Computed properties of SnSi3Sb4S4 (P1)

This crystal was derived from SiAsS (P-1) by replacing 25% of the Si by Sn in an ordered pattern, then replacing As by Sb.

How was it computed?
The geometry is from rev-vdW-DF2 (VASP, 450 eV cutoff). Single-point runs followed with the hybrid HSE06+D3(BJ) (VASP).

Computing times, on virtual CPUs of a shared Intel Xeon server
Method | k-points | One run
rev-vdW-DF2 (VASP) | 5×5×4 | not given
r2SCAN+D3(BJ) (GPAW) | 5×5×4 | 8.7 min on 8 CPUs
TASK (VASP) | 5×5×4 | not given
M06-HF (VASP) | 3×3×2 | not given
HSE06+D3(BJ) (VASP) | 3×3×2 | not given
One run is the wall time to compute the 12-atom cell from scratch, at fixed geometry with those k-points, plus any analysis of its bands, orbitals and charges, which differs between methods.

Spin-orbit coupling is left out of the properties listed below, though the crystal holds Sb. The formation energy's elemental references include the S8 molecule.

Where are the atoms?
data_SnSi3Sb4S4
_symmetry_space_group_name_H-M 'P1'
_symmetry_Int_Tables_number 1
_cell_length_a 6.848
_cell_length_b 6.87
_cell_length_c 7.89
_cell_angle_alpha 110.01
_cell_angle_beta 90.45
_cell_angle_gamma 109.59
loop_
_atom_site_label
_atom_site_fract_x
_atom_site_fract_y
_atom_site_fract_z
Sn1 0.3757 0.8756 0.6217
Si1 0.8839 0.3838 0.1156
Si2 0.1105 0.6114 0.8886
Si3 0.623 0.1225 0.3775
S1 0.5244 0.7704 0.3293
S2 0.0046 0.2626 0.8597
S3 0.9929 0.7332 0.1453
S4 0.5166 0.2669 0.633
Sb1 0.9356 0.6822 0.6205
Sb2 0.4743 0.2034 0.1086
Sb3 0.5272 0.7841 0.9136
Sb4 0.0313 0.3038 0.3864

What does the calculation predict?
Band gap (eV): rev-vdW-DF2 gives 0.30, HSE06+D3(BJ) gives 0.87
Formation energy (eV/atom): rev-vdW-DF2 gives −0.225
Volume per atom (Å³): rev-vdW-DF2 gives 27.12

In rev-vdW-DF2 the gap is indirect; the valence edge is mainly Sb p and S p. M06-HF typically makes a semiconductor's gap 4.5 eV too wide. The hybrid M06-HF in the program VASP disagrees on the band gap, giving 5.00 eV.

What is known of its stability?
At 0 K, the machine-learned potential PET-OMat-S+D3(BJ) finds no imaginary vibration in a supercell of 48 atoms.